Relaxed structures from a DFT study of H on Si's site in Si (Fd-3m); H relaxed off the site, like an interstitial beside a vacancy

They can include metastable forms, forms that only their symmetry keeps from distorting, and reference structures, such as a clean host or a free molecule. Many lattices were held, and may come from another functional.

A supercell with the defect (1 H and 63 Si atoms, charge +1), relaxed in r2SCAN:
64
Lattice="0 0 10.8796 0 -10.8796 0 10.8796 0 0" pbc="T T T"
H 1.285 -9.596 0.073
Si 6.113 -10.204 0.683
Si 8.878 -7.535 0.667
Si 3.441 -7.439 0.665
Si 0.676 -4.767 0.683
Si 6.132 -4.749 0.683
Si 8.82 -2.06 0.734
Si 3.345 -2.002 0.667
Si 4.746 -8.843 2.025
Si 7.488 -6.151 2.039
Si 2.037 -6.134 2.025
Si 4.729 -3.392 2.039
Si 10.173 -8.939 2.066
Si 10.181 -3.441 2.058
Si 1.943 -0.708 2.068
Si 7.439 -0.699 2.058
Si 8.82 -10.254 3.419
Si 3.346 -10.187 3.362
Si 0.693 -7.535 3.362
Si 6.114 -7.496 3.391
Si 3.383 -4.767 3.391
Si 8.825 -4.793 3.414
Si 0.626 -2.06 3.419
Si 6.087 -2.055 3.414
Si 4.765 -6.115 4.745
Si 2.037 -8.842 4.77
Si 7.484 -8.835 4.755
Si 10.2 -6.151 4.751
Si 2.045 -3.396 4.755
Si 7.472 -3.408 4.767
Si 4.729 -0.681 4.751
Si 10.181 -0.699 4.8
Si 0.676 -10.204 6.126
Si 6.132 -10.203 6.107
Si 3.408 -7.472 6.105
Si 8.848 -7.496 6.126
Si 6.117 -4.763 6.122
Si 0.677 -4.748 6.108
Si 3.384 -2.032 6.126
Si 8.825 -2.055 6.152
Si 4.791 -8.822 7.448
Si 2.058 -6.089 7.449
Si 10.214 -8.843 7.493
Si 7.494 -6.115 7.474
Si 4.765 -3.386 7.475
Si 10.2 -3.391 7.51
Si 2.037 -0.666 7.493
Si 7.488 -0.68 7.51
Si 3.442 -10.185 8.797
Si 6.134 -7.472 8.831
Si 0.695 -7.439 8.798
Si 3.408 -4.746 8.831
Si 8.877 -10.187 8.893
Si 8.848 -4.766 8.856
Si 0.693 -2.002 8.894
Si 6.114 -2.032 8.856
Si 2.14 -8.741 10.099
Si 7.47 -8.842 10.202
Si 4.79 -6.09 10.182
Si 10.214 -6.134 10.202
Si 2.037 -3.41 10.202
Si 7.484 -3.396 10.194
Si 4.746 -0.666 10.202
Si 10.171 -0.708 10.296

A supercell with the defect (1 H and 215 Si atoms, charge +1), relaxed in r2SCAN:
216
Lattice="0 0 16.3194 0 -16.3194 0 16.3194 0 0" pbc="T T T"
H 1.329 -15.116 0.031
Si 6.122 -15.635 0.676
Si 11.551 -15.645 0.687
Si 14.342 -13 0.672
Si 3.438 -12.887 0.66
Si 8.839 -12.918 0.68
Si 0.684 -10.204 0.676
Si 6.133 -10.185 0.677
Si 11.581 -10.224 0.681
Si 3.397 -7.48 0.68
Si 8.845 -7.476 0.686
Si 14.279 -7.486 0.684
Si 0.673 -4.761 0.687
Si 11.555 -4.764 0.694
Si 6.097 -4.74 0.68
Si 14.251 -2.053 0.732
Si 3.335 -1.974 0.67
Si 8.834 -2.043 0.683
Si 15.662 -14.461 2.017
Si 4.757 -14.275 2.026
Si 10.193 -14.281 2.042
Si 2.037 -11.579 2.023
Si 7.476 -11.56 2.038
Si 12.957 -11.605 2.034
Si 10.206 -8.855 2.038
Si 4.752 -8.847 2.037
Si 15.641 -8.848 2.038
Si 2.034 -6.124 2.041
Si 7.462 -6.115 2.038
Si 12.912 -6.134 2.046
Si 4.723 -3.365 2.04
Si 10.183 -3.409 2.046
Si 7.476 -0.677 2.039
Si 15.619 -3.43 2.06
Si 1.954 -0.682 2.101
Si 12.877 -0.697 2.067
Si 0.688 -13 3.338
Si 14.261 -15.681 3.419
Si 3.36 -15.609 3.377
Si 8.835 -15.641 3.402
Si 6.115 -12.921 3.399
Si 11.566 -12.93 3.394
Si 3.39 -10.213 3.395
Si 8.839 -10.205 3.398
Si 14.288 -10.22 3.392
Si 0.676 -7.486 3.4
Si 6.11 -7.484 3.396
Si 11.556 -7.494 3.403
Si 3.387 -4.752 3.393
Si 8.825 -4.769 3.403
Si 14.262 -4.781 3.418
Si 0.628 -2.053 3.428
Si 11.532 -2.059 3.42
Si 6.108 -2.032 3.393
Si 15.645 -11.605 4.723
Si 4.736 -0.684 4.745
Si 2.034 -14.276 4.776
Si 7.476 -14.278 4.758
Si 12.913 -14.283 4.766
Si 4.756 -11.561 4.758
Si 10.204 -11.563 4.754
Si 12.922 -8.855 4.757
Si 2.036 -8.848 4.755
Si 7.478 -8.84 4.755
Si 4.753 -6.117 4.754
Si 10.194 -6.127 4.761
Si 15.634 -6.134 4.767
Si 2.037 -3.406 4.77
Si 7.468 -3.401 4.759
Si 12.907 -3.41 4.772
Si 10.185 -0.683 4.769
Si 15.612 -0.697 4.802
Si 0.673 -15.645 6.128
Si 6.105 -15.632 6.11
Si 11.558 -15.65 6.122
Si 3.4 -12.914 6.126
Si 8.843 -12.921 6.115
Si 14.285 -12.93 6.113
Si 0.679 -10.224 6.098
Si 6.119 -10.199 6.114
Si 11.561 -10.206 6.118
Si 3.393 -7.48 6.113
Si 8.836 -7.483 6.121
Si 14.276 -7.494 6.124
Si 0.666 -4.764 6.124
Si 6.111 -4.759 6.118
Si 11.551 -4.77 6.128
Si 14.259 -2.06 6.148
Si 3.388 -2.034 6.12
Si 8.827 -2.043 6.125
Si 4.756 -14.278 7.482
Si 10.205 -14.279 7.475
Si 15.637 -14.281 7.487
Si 2.037 -11.557 7.481
Si 7.483 -11.557 7.472
Si 12.925 -11.563 7.476
Si 15.641 -8.855 7.473
Si 4.761 -8.834 7.472
Si 10.201 -8.842 7.478
Si 2.039 -6.118 7.477
Si 7.477 -6.118 7.479
Si 12.918 -6.127 7.485
Si 4.754 -3.398 7.479
Si 10.194 -3.402 7.486
Si 15.633 -3.409 7.496
Si 2.034 -0.679 7.488
Si 7.467 -0.682 7.478
Si 12.91 -0.683 7.494
Si 3.399 -15.639 8.842
Si 8.848 -15.637 8.832
Si 14.277 -15.641 8.844
Si 0.68 -12.918 8.841
Si 6.126 -12.916 8.831
Si 11.565 -12.921 8.837
Si 3.4 -10.19 8.832
Si 8.842 -10.199 8.837
Si 14.281 -10.205 8.84
Si 0.674 -7.476 8.835
Si 6.118 -7.476 8.838
Si 11.559 -7.483 8.844
Si 3.394 -4.757 8.839
Si 8.836 -4.759 8.844
Si 0.676 -2.043 8.846
Si 6.112 -2.038 8.843
Si 14.276 -4.769 8.854
Si 11.555 -2.043 8.852
Si 2.043 -14.273 10.199
Si 7.495 -14.274 10.184
Si 12.922 -14.278 10.203
Si 10.207 -11.557 10.196
Si 15.641 -11.56 10.204
Si 4.768 -11.548 10.186
Si 2.044 -8.825 10.191
Si 7.484 -8.834 10.196
Si 12.924 -8.839 10.201
Si 4.761 -6.113 10.198
Si 10.201 -6.118 10.202
Si 15.641 -6.115 10.217
Si 2.038 -3.397 10.206
Si 7.477 -3.396 10.202
Si 12.92 -3.4 10.211
Si 4.756 -0.677 10.204
Si 10.201 -0.682 10.212
Si 15.641 -0.676 10.203
Si 6.144 -15.638 11.535
Si 3.413 -12.908 11.542
Si 0.683 -10.185 11.546
Si 0.684 -15.635 11.557
Si 11.57 -15.632 11.574
Si 8.848 -12.916 11.553
Si 14.281 -12.921 11.564
Si 6.125 -10.191 11.555
Si 11.565 -10.198 11.56
Si 3.4 -7.468 11.557
Si 8.842 -7.476 11.561
Si 14.283 -7.483 11.569
Si 6.118 -4.754 11.561
Si 11.561 -4.759 11.569
Si 0.68 -4.741 11.582
Si 3.395 -2.038 11.566
Si 8.837 -2.038 11.567
Si 14.286 -2.031 11.572
Si 4.805 -14.259 12.875
Si 10.198 -14.278 12.923
Si 15.653 -14.275 12.922
Si 12.921 -11.561 12.923
Si 2.059 -11.533 12.892
Si 7.494 -11.547 12.912
Si 4.766 -8.825 12.914
Si 10.207 -8.834 12.919
Si 15.642 -8.847 12.927
Si 2.037 -6.114 12.926
Si 7.482 -6.112 12.919
Si 12.925 -6.117 12.926
Si 4.756 -3.396 12.924
Si 10.2 -3.397 12.925
Si 2.045 -0.661 12.925
Si 7.475 -0.677 12.924
Si 12.935 -0.683 12.944
Si 15.64 -3.365 12.956
Si 3.463 -15.62 14.217
Si 0.7 -12.887 14.241
Si 8.837 -15.639 14.28
Si 14.303 -15.609 14.32
Si 6.138 -12.908 14.267
Si 11.553 -12.914 14.28
Si 3.409 -10.185 14.27
Si 8.848 -10.19 14.279
Si 14.284 -10.213 14.289
Si 0.68 -7.48 14.282
Si 6.122 -7.468 14.28
Si 11.567 -7.48 14.286
Si 3.396 -4.753 14.284
Si 8.84 -4.757 14.285
Si 14.286 -4.752 14.292
Si 0.69 -1.974 14.344
Si 6.113 -2.038 14.285
Si 11.56 -2.034 14.292
Si 2.152 -14.204 15.527
Si 7.481 -14.273 15.636
Si 12.903 -14.277 15.646
Si 10.199 -11.557 15.642
Si 15.656 -11.579 15.642
Si 4.788 -11.533 15.621
Si 2.042 -8.84 15.638
Si 7.488 -8.825 15.636
Si 12.924 -8.848 15.643
Si 4.753 -6.114 15.642
Si 10.202 -6.118 15.64
Si 15.638 -6.124 15.645
Si 2.03 -3.396 15.649
Si 7.474 -3.397 15.641
Si 12.909 -3.406 15.642
Si 4.754 -0.661 15.635
Si 10.191 -0.679 15.645
Si 15.578 -0.683 15.725

A supercell with the defect (1 H and 215 Si atoms, charge +1), relaxed in r2SCAN:
216
Lattice="0 0 16.3194 0 -16.3194 0 16.3194 0 0" pbc="T T T"
H 1.288 -15.032 0.072
Si 6.12 -15.636 0.676
Si 11.553 -15.646 0.686
Si 14.329 -12.98 0.663
Si 3.445 -12.875 0.66
Si 8.839 -12.92 0.68
Si 0.684 -10.2 0.676
Si 6.138 -10.182 0.677
Si 11.576 -10.22 0.678
Si 3.399 -7.481 0.68
Si 8.845 -7.475 0.683
Si 14.278 -7.486 0.683
Si 0.674 -4.767 0.686
Si 11.556 -4.764 0.693
Si 6.1 -4.743 0.678
Si 14.258 -2.062 0.729
Si 3.34 -1.991 0.663
Si 8.834 -2.042 0.683
Si 4.751 -14.277 2.023
Si 10.193 -14.283 2.041
Si 2.042 -11.568 2.023
Si 7.474 -11.563 2.037
Si 12.948 -11.594 2.039
Si 10.204 -8.854 2.04
Si 4.756 -8.845 2.037
Si 15.641 -8.844 2.038
Si 2.035 -6.126 2.041
Si 7.465 -6.115 2.04
Si 12.91 -6.134 2.045
Si 4.725 -3.371 2.039
Si 10.185 -3.408 2.045
Si 7.474 -0.678 2.038
Si 15.621 -14.391 2.059
Si 15.618 -3.438 2.062
Si 1.928 -0.698 2.059
Si 12.881 -0.701 2.062
Si 14.258 -15.689 3.421
Si 3.34 -15.623 3.351
Si 8.834 -15.643 3.402
Si 0.697 -12.98 3.351
Si 6.112 -12.925 3.397
Si 11.564 -12.932 3.394
Si 3.395 -10.208 3.397
Si 8.838 -10.207 3.397
Si 14.287 -10.215 3.392
Si 0.677 -7.486 3.402
Si 6.113 -7.482 3.397
Si 11.554 -7.494 3.403
Si 3.388 -4.756 3.394
Si 8.826 -4.766 3.403
Si 14.26 -4.786 3.419
Si 0.631 -2.062 3.421
Si 11.534 -2.059 3.419
Si 6.105 -2.033 3.392
Si 15.64 -11.594 4.732
Si 4.725 -0.679 4.732
Si 2.036 -14.283 4.77
Si 7.473 -14.28 4.757
Si 12.911 -14.282 4.768
Si 4.757 -11.562 4.758
Si 10.202 -11.564 4.756
Si 12.92 -8.852 4.759
Si 2.038 -8.845 4.757
Si 7.478 -8.841 4.756
Si 4.755 -6.117 4.756
Si 10.193 -6.126 4.762
Si 15.634 -6.134 4.769
Si 2.037 -3.408 4.768
Si 7.466 -3.399 4.759
Si 12.908 -3.411 4.772
Si 10.185 -0.685 4.769
Si 15.618 -0.701 4.799
Si 11.556 -15.653 6.124
Si 0.674 -15.646 6.126
Si 6.1 -15.637 6.103
Si 3.401 -12.919 6.122
Si 8.841 -12.924 6.115
Si 14.286 -12.932 6.115
Si 0.682 -10.22 6.103
Si 6.12 -10.2 6.114
Si 11.561 -10.208 6.119
Si 3.395 -7.479 6.115
Si 8.836 -7.484 6.12
Si 14.276 -7.494 6.125
Si 0.667 -4.764 6.124
Si 6.112 -4.759 6.119
Si 11.551 -4.769 6.129
Si 14.26 -2.059 6.146
Si 3.388 -2.034 6.115
Si 8.826 -2.043 6.125
Si 4.757 -14.28 7.479
Si 10.202 -14.28 7.477
Si 15.639 -14.283 7.487
Si 2.039 -11.561 7.479
Si 7.483 -11.558 7.472
Si 12.924 -11.564 7.477
Si 15.64 -8.854 7.476
Si 4.761 -8.835 7.472
Si 10.201 -8.842 7.478
Si 2.039 -6.117 7.477
Si 7.477 -6.118 7.478
Si 12.918 -6.126 7.486
Si 4.755 -3.395 7.477
Si 10.193 -3.401 7.486
Si 15.634 -3.408 7.495
Si 2.035 -0.68 7.487
Si 7.465 -0.679 7.476
Si 12.91 -0.685 7.495
Si 3.399 -15.639 8.841
Si 8.845 -15.643 8.834
Si 14.278 -15.643 8.845
Si 0.68 -12.92 8.841
Si 6.126 -12.919 8.83
Si 11.565 -12.924 8.838
Si 3.401 -10.194 8.83
Si 8.843 -10.201 8.837
Si 14.282 -10.207 8.842
Si 0.677 -7.475 8.834
Si 6.119 -7.477 8.837
Si 11.559 -7.484 8.843
Si 3.395 -4.755 8.838
Si 8.836 -4.761 8.843
Si 0.677 -2.042 8.845
Si 6.113 -2.038 8.842
Si 14.276 -4.766 8.853
Si 11.554 -2.043 8.853
Si 2.043 -14.275 10.199
Si 7.492 -14.275 10.187
Si 12.923 -14.28 10.206
Si 4.768 -11.551 10.186
Si 10.207 -11.558 10.196
Si 15.642 -11.563 10.205
Si 2.044 -8.826 10.187
Si 7.484 -8.835 10.195
Si 12.924 -8.841 10.201
Si 4.761 -6.112 10.196
Si 10.201 -6.118 10.202
Si 15.64 -6.115 10.215
Si 2.038 -3.396 10.206
Si 7.478 -3.395 10.201
Si 12.92 -3.399 10.213
Si 4.756 -0.677 10.205
Si 10.204 -0.679 10.215
Si 15.641 -0.678 10.205
Si 6.138 -15.637 11.542
Si 3.411 -12.909 11.543
Si 0.683 -10.182 11.542
Si 0.684 -15.636 11.559
Si 11.576 -15.637 11.58
Si 8.849 -12.919 11.553
Si 14.282 -12.925 11.568
Si 6.126 -10.194 11.553
Si 11.565 -10.2 11.56
Si 3.401 -7.471 11.553
Si 8.843 -7.477 11.56
Si 14.282 -7.482 11.567
Si 6.12 -4.755 11.56
Si 11.561 -4.759 11.568
Si 0.682 -4.743 11.58
Si 3.395 -2.038 11.568
Si 8.838 -2.038 11.567
Si 14.287 -2.033 11.574
Si 4.793 -14.26 12.886
Si 10.2 -14.28 12.922
Si 15.656 -14.277 12.928
Si 7.494 -11.551 12.911
Si 12.922 -11.562 12.923
Si 2.059 -11.526 12.886
Si 4.768 -8.825 12.911
Si 10.207 -8.835 12.918
Si 15.642 -8.845 12.924
Si 2.039 -6.119 12.922
Si 7.483 -6.112 12.918
Si 12.924 -6.117 12.925
Si 4.757 -3.397 12.923
Si 10.202 -3.395 12.925
Si 2.042 -0.663 12.928
Si 7.474 -0.677 12.924
Si 15.64 -3.371 12.954
Si 12.948 -0.679 12.954
Si 3.445 -15.62 14.234
Si 0.7 -12.875 14.234
Si 8.839 -15.639 14.28
Si 14.329 -15.623 14.339
Si 6.137 -12.909 14.268
Si 11.558 -12.919 14.279
Si 3.411 -10.183 14.268
Si 8.849 -10.194 14.278
Si 14.282 -10.208 14.284
Si 0.68 -7.481 14.28
Si 6.126 -7.471 14.278
Si 11.565 -7.479 14.284
Si 3.401 -4.762 14.279
Si 8.841 -4.755 14.284
Si 14.286 -4.756 14.291
Si 0.697 -1.991 14.339
Si 6.112 -2.038 14.284
Si 11.564 -2.034 14.291
Si 2.141 -14.178 15.539
Si 7.48 -14.275 15.636
Si 12.909 -14.283 15.644
Si 10.2 -11.561 15.641
Si 15.656 -11.568 15.637
Si 4.793 -11.526 15.621
Si 2.043 -8.839 15.636
Si 7.492 -8.826 15.635
Si 12.923 -8.845 15.641
Si 4.757 -6.119 15.641
Si 10.202 -6.117 15.64
Si 15.639 -6.126 15.644
Si 2.036 -3.41 15.644
Si 7.473 -3.396 15.641
Si 12.911 -3.408 15.642
Si 4.751 -0.663 15.637
Si 10.193 -0.68 15.644
Si 15.621 -0.698 15.751

A supercell with the defect (1 H and 63 Si atoms, charge +1), relaxed in HSE06 with r2SCAN's correction to the forces for the k-mesh:
64
Lattice="0 0 10.8634 0 -10.8634 0 10.8634 0 0" pbc="T T T"
H 1.056 -9.194 0.3
Si 8.795 -7.433 0.612
Si 3.373 -2.083 0.631
Si 6.108 -10.207 0.674
Si 3.462 -7.406 0.664
Si 0.686 -4.758 0.672
Si 6.132 -4.727 0.663
Si 8.883 -2.071 0.702
Si 1.755 -0.774 1.724
Si 4.711 -8.863 2.009
Si 2.064 -6.087 2.018
Si 4.748 -3.397 2.039
Si 7.467 -0.709 2.014
Si 7.424 -6.12 2.07
Si 10.152 -3.475 2.069
Si 9.901 -8.522 2.32
Si 3.224 -10.258 3.191
Si 0.656 -2.071 3.339
Si 8.795 -10.247 3.426
Si 6.071 -7.519 3.389
Si 0.746 -7.433 3.427
Si 3.405 -4.752 3.402
Si 8.795 -4.796 3.427
Si 6.103 -2.041 3.39
Si 2.042 -8.894 4.72
Si 2.041 -3.37 4.726
Si 4.684 -0.67 4.677
Si 7.432 -8.823 4.79
Si 4.751 -6.126 4.752
Si 10.152 -6.12 4.798
Si 7.455 -3.392 4.767
Si 10.207 -0.709 4.754
Si 0.684 -10.207 6.114
Si 6.089 -10.22 6.132
Si 3.404 -7.517 6.075
Si 6.115 -4.773 6.106
Si 0.696 -4.726 6.09
Si 3.397 -2.028 6.096
Si 8.831 -2.041 6.118
Si 8.832 -7.519 6.15
Si 2.064 -6.101 7.397
Si 4.774 -3.38 7.448
Si 10.213 -8.863 7.51
Si 4.723 -8.844 7.499
Si 7.469 -6.126 7.47
Si 10.182 -3.396 7.473
Si 2.037 -0.689 7.486
Si 7.545 -0.67 7.538
Si 6.146 -7.517 8.818
Si 0.694 -7.406 8.759
Si 3.451 -4.798 8.771
Si 8.82 -4.752 8.816
Si 0.727 -2.083 8.848
Si 6.126 -2.029 8.825
Si 3.34 -10.179 8.882
Si 9.031 -10.258 8.997
Si 2.084 -3.48 10.137
Si 7.501 -8.894 10.179
Si 2.044 -8.65 10.177
Si 4.824 -6.102 10.158
Si 10.204 -6.087 10.157
Si 7.495 -3.371 10.181
Si 4.736 -0.689 10.185
Si 10.498 -0.774 10.468

A supercell with the defect (1 H and 63 Si atoms, charge +1), relaxed in HSE06 with r2SCAN's correction to the forces for the k-mesh:
64
Lattice="0 0 10.8634 0 -10.8634 0 10.8634 0 0" pbc="T T T"
H 1.286 -9.58 0.072
Si 6.103 -10.19 0.683
Si 8.866 -7.527 0.661
Si 3.439 -7.427 0.661
Si 0.675 -4.763 0.683
Si 6.124 -4.742 0.682
Si 8.804 -2.061 0.739
Si 3.339 -2 0.661
Si 4.737 -8.827 2.023
Si 2.034 -6.124 2.023
Si 7.477 -6.144 2.038
Si 4.718 -3.384 2.038
Si 10.155 -8.933 2.067
Si 10.163 -3.439 2.058
Si 1.929 -0.707 2.067
Si 7.423 -0.698 2.058
Si 3.339 -10.169 3.355
Si 8.804 -10.246 3.417
Si 0.696 -7.527 3.355
Si 6.105 -7.487 3.386
Si 3.379 -4.761 3.386
Si 8.811 -4.789 3.41
Si 0.619 -2.061 3.417
Si 6.076 -2.054 3.41
Si 7.472 -8.821 4.75
Si 4.757 -6.105 4.739
Si 10.183 -6.144 4.744
Si 2.04 -3.39 4.75
Si 4.718 -0.678 4.744
Si 2.033 -8.829 4.767
Si 7.458 -3.403 4.763
Si 10.163 -0.698 4.799
Si 0.675 -10.19 6.118
Si 6.124 -10.189 6.098
Si 3.405 -7.46 6.095
Si 8.835 -7.487 6.117
Si 6.108 -4.758 6.114
Si 0.676 -4.742 6.098
Si 8.811 -2.054 6.145
Si 3.379 -2.03 6.117
Si 4.783 -8.808 7.438
Si 2.054 -6.078 7.438
Si 10.199 -8.827 7.484
Si 7.482 -6.105 7.465
Si 4.757 -3.379 7.465
Si 10.183 -3.384 7.504
Si 2.034 -0.663 7.484
Si 7.477 -0.678 7.504
Si 3.439 -10.168 8.783
Si 6.126 -7.46 8.816
Si 0.697 -7.427 8.783
Si 8.835 -4.761 8.843
Si 3.405 -4.739 8.816
Si 6.105 -2.03 8.843
Si 8.866 -10.169 8.883
Si 0.696 -2 8.883
Si 2.138 -8.723 10.083
Si 7.454 -8.829 10.189
Si 4.783 -6.078 10.168
Si 10.199 -6.124 10.187
Si 2.033 -3.407 10.189
Si 7.472 -3.39 10.181
Si 4.737 -0.663 10.187
Si 10.155 -0.707 10.293

A supercell with the defect (1 H and 63 Si atoms, charge +1), relaxed in PBEsol with r2SCAN's correction to the forces for the k-mesh:
64
Lattice="0 0 10.8716 0 -10.8716 0 10.8716 0 0" pbc="T T T"
H 1.292 -9.654 0.06
Si 6.11 -10.197 0.687
Si 8.912 -7.576 0.697
Si 3.437 -7.432 0.665
Si 0.674 -4.761 0.685
Si 6.136 -4.737 0.693
Si 3.313 -1.971 0.685
Si 8.819 -2.043 0.752
Si 10.288 -9.097 1.946
Si 4.735 -8.839 2.027
Si 7.494 -6.166 2.027
Si 2.017 -6.143 2.026
Si 4.707 -3.38 2.037
Si 1.849 -0.636 2.019
Si 10.162 -3.447 2.069
Si 7.426 -0.693 2.076
Si 0.662 -7.575 3.32
Si 3.322 -10.184 3.352
Si 8.835 -10.228 3.396
Si 6.108 -7.492 3.386
Si 3.366 -4.768 3.384
Si 8.81 -4.809 3.42
Si 6.07 -2.06 3.42
Si 0.607 -2.043 3.411
Si 7.492 -8.825 4.738
Si 10.203 -6.165 4.737
Si 4.759 -6.106 4.736
Si 2.041 -3.378 4.741
Si 4.716 -0.674 4.747
Si 2.025 -8.829 4.761
Si 7.464 -3.409 4.767
Si 10.155 -0.694 4.805
Si 0.672 -10.197 6.121
Si 6.14 -10.193 6.09
Si 3.402 -7.462 6.098
Si 8.844 -7.492 6.123
Si 6.107 -4.761 6.124
Si 0.666 -4.737 6.094
Si 3.374 -2.026 6.124
Si 8.811 -2.06 6.161
Si 4.801 -8.809 7.43
Si 2.057 -6.071 7.439
Si 10.203 -8.838 7.495
Si 7.494 -6.106 7.472
Si 4.759 -3.377 7.472
Si 10.193 -3.381 7.524
Si 2.027 -0.662 7.495
Si 7.483 -0.674 7.514
Si 3.456 -10.179 8.774
Si 6.133 -7.462 8.829
Si 0.694 -7.431 8.792
Si 3.4 -4.731 8.831
Si 8.879 -10.184 8.908
Si 8.846 -4.769 8.865
Si 0.676 -1.973 8.916
Si 6.106 -2.026 8.857
Si 2.148 -8.746 10.081
Si 7.471 -8.829 10.206
Si 4.79 -6.072 10.174
Si 10.205 -6.143 10.214
Si 2.027 -3.392 10.204
Si 7.489 -3.378 10.19
Si 4.735 -0.663 10.204
Si 10.211 -0.64 10.377
